Relaxed structures: HoAuSn

Biaxial strain was applied to HoAuSn in the (001) plane. Positive strain is tensile. The atoms and the rest of the lattice relaxed, so that the only stress is the imposed one.

HoAuSn (F-43m), spin-polarized, relaxed in PBEsol (VASP):
{"group": "F-43m", "cell": {"a": 6.669}, "sites": [["Au", "4c", 0.25, 0.25, 0.25], ["Ho", "4b", 0, 0, 0.5], ["Sn", "4a", 0, 0, 0]]}

HoAuSn (F-43m), +1% biaxial strain in the (001) plane, spin-polarized, relaxed in PBEsol (VASP):
{"group": "I-4m2", "cell": {"a": 4.763, "c": 6.609}, "sites": [["Au", "2c", 0, 0.5, 0.25], ["Ho", "2b", 0, 0, 0.5], ["Sn", "2a", 0, 0, 0]]}

HoAuSn (F-43m), +2% biaxial strain in the (001) plane, spin-polarized, relaxed in PBEsol (VASP):
{"group": "I-4m2", "cell": {"a": 4.81, "c": 6.553}, "sites": [["Au", "2c", 0, 0.5, 0.25], ["Ho", "2b", 0, 0, 0.5], ["Sn", "2a", 0, 0, 0]]}

HoAuSn (F-43m), +3% biaxial strain in the (001) plane, spin-polarized, relaxed in PBEsol (VASP):
{"group": "I-4m2", "cell": {"a": 4.857, "c": 6.503}, "sites": [["Au", "2d", 0, 0.5, 0.75], ["Ho", "2b", 0, 0, 0.5], ["Sn", "2a", 0, 0, 0]]}

HoAuSn (F-43m), +3% biaxial strain in the (001) plane, other dimensions held, spin-polarized, relaxed in PBEsol (VASP):
{"group": "I-4m2", "cell": {"a": 4.857, "c": 6.669}, "sites": [["Au", "2d", 0, 0.5, 0.75], ["Ho", "2b", 0, 0, 0.5], ["Sn", "2a", 0, 0, 0]]}
